Crystal record: K4Mn3ZnF12 (Im-3m)

The starting structure is that of K4MgCu3F12 (Im-3m), with Cu replaced by Mn, and Mg replaced by Zn.

VASP relaxed the atoms and the lattice in PBE+U, with PBE PAW potentials (F, K_sv, Mn_pv, Zn), a 520 eV cutoff, Gaussian smearing of 0.05 eV, U = 3.9 eV on Mn d and 4×4×4 k-points along the computed cell's own vectors. r2SCAN was run once at that geometry, with no U, from the same starting spins. The spins are collinear and spin–orbit coupling is left out, so no moment has an orbital part. An atom's moment is the part within a sphere round it, so the atoms' moments needn't add up to the cell's. In a test, such moments on V to Ni lay typically 0.2 to 0.4 μB from measured ordered moments. In a test, a search of spin orders like the one below ended with antiparallel spins for three in four known antiferromagnets, and with parallel ones for seven in eight ferromagnets.

Computing times, on virtual CPUs of a shared Intel Xeon server
Method | k-points | Work | Runs | Total CPU time
PBE+U (VASP) | 4×4×4 | 1 cell of 20 atoms, relaxed | 4 | 2.2 h
r2SCAN (VASP) | 4×4×4 | 1 cell of 20 atoms, fixed geometry | 1 | 94 min
A total includes any relaxation, mostly from another method's geometry, and further runs for band edges, spin states, other properties or references, whose cells and meshes can differ.

The PBE+U formation energy is against the pure elements, each relaxed by the same method but with no U on Mn. It includes the fitted corrections of Wang et al. (2021) that the Materials Project uses: −0.462 eV for each F and −1.668 eV for each Mn. In a test on known compounds, such values lay typically 0.05 eV per atom from measured enthalpies, and over 0.18 in one case of ten. It doesn't show whether the crystal is stable against other compounds.

The crystal is cubic (Im-3m). Its 20-atom cell in extended XYZ format, in Å:
20
Lattice="-4.2287 4.2287 4.2287 4.2287 -4.2287 4.2287 4.2287 4.2287 -4.2287" pbc="T T T"
F 4.229 2.114 0
F 0 0 2.076
F 6.381 0 0
F 2.076 0 0
F 0 2.076 0
F 0 0 6.381
F 0 6.381 0
F 0 2.114 4.229
F 2.114 0 4.229
F 2.114 4.229 0
F 0 4.229 2.114
F 4.229 0 2.114
K 2.114 2.114 2.114
K 2.114 -2.114 2.114
K -2.114 2.114 2.114
K 2.114 2.114 -2.114
Mn 0 0 4.229
Mn 4.229 0 0
Mn 0 4.229 0
Zn 0 0 0

Spin moments in μB, in the same order of atoms:
PBE+U: 0.04 0.02 0.02 0.02 −0.02 0.02 −0.02 0.04 0.00 0.00 0.00 0.00 0.00 0.00 0.00 0.00 4.67 4.67 −4.65 0.01
r2SCAN: 0.06 0.03 0.03 0.03 −0.02 0.03 −0.02 0.06 0.00 0.00 0.00 0.00 0.00 0.00 0.00 0.00 4.61 4.61 −4.59 0.01

Property | Method and value
Net spin moment of the 20-atom cell | PBE+U gives 5.00 μB, r2SCAN gives 5.00 μB
Formation energy | PBE+U gives −2.982 eV/atom
Volume | PBE+U gives 15.12 Å³ per atom

In PBE+U the state given has antiparallel spins that don't cancel, and a gap at the computed k-points. Its spins started with sizes of 5 μB on Mn. The crystal was first relaxed from a start with parallel spins, and one other pattern of signs was then tried at that geometry. That lay 12 meV per atom of Mn below the first state, so it was relaxed in its turn and is the one given. The first had parallel spins, with a net moment of 15.00 μB for this cell. An order that wasn't tried may lie lower. The relaxation kept the symmetry of the atoms and their starting spins. Any distortions of under 0.02 Å were then averaged out.